Sr2Ni2In3Sn3 (C2)

Sr2Ni2In3Sn3 was built from SrNiSn3 (I4mm) by replacing 50% of the Sn by In in an ordered pattern.

How was it computed?
The geometry is from r2SCAN (500 eV cutoff) under symmetry constraints. Values from the hybrid HSE06 and PBEsol follow a separate relaxation.

Computing times, on virtual CPUs of a shared Intel Xeon server
Method | k-points | One run
r2SCAN | 5×5×5 | 3 min on 2 CPUs
PBEsol | 5×5×5 | 2.6 min on 1 CPU
r2SCAN+rVV10 | 5×5×5 | 3.3 min on 1 CPU
HSE06 | 5×5×5 | 3.9 min on 8 CPUs
HSEsol | 5×5×5 | 4.8 min on 8 CPUs
One run is the wall time to compute the 10-atom cell from scratch, at fixed geometry with those k-points, plus any analysis of its bands, orbitals and charges, which differs between methods.

The properties listed below are for a state with no moment on Ni. HSE06 tends to make a metal's bands too wide and its moments too large, so a GGA is often nearer to measurement. The density of states is a broadened average over interpolated bands, and can be 20% or more from the value at the Fermi level itself.

Where are the atoms?
The crystal is monoclinic (C2). Its primitive cell in extended XYZ format, in Å:
10
Lattice="-2.3156 -2.3617 -5.5667 2.3156 2.3617 -5.5667 4.6424 -4.7343 0" pbc="T T T"
Ni 0 0 -7.273
Ni 2.321 -2.367 -1.749
Sr 0 0 -0.042
Sr 2.321 -2.367 -5.617
In 2.321 -2.367 -10.375
In -0.006 -2.358 -8.336
In 4.649 -2.376 -8.336
Sn 0 0 -4.801
Sn 2.31 0.007 -8.332
Sn 2.332 -4.741 -8.332

What is known of its stability?
At 0 K, r2SCAN finds no imaginary vibration at the zone centre. Its r2SCAN energy of mixing from SrNiSn3 and SrNiIn3 in the I4mm structure is −18 meV/atom.

What does the calculation predict?
Property | r2SCAN | HSE06 | PBEsol
Formation energy (eV/atom) | −0.431 | −0.417 | −0.427
Volume per atom (Å³) | 24.41 | 24.39 | 23.82
Bulk modulus (GPa) | n/a | n/a | 62
Density of states within 0.4 eV of E_F (states/eV per atom) | 0.41 | 0.34 | 0.43
Shear modulus (GPa) | n/a | n/a | 25

It has no band gap in r2SCAN. It has none in HSE06 or HSEsol either.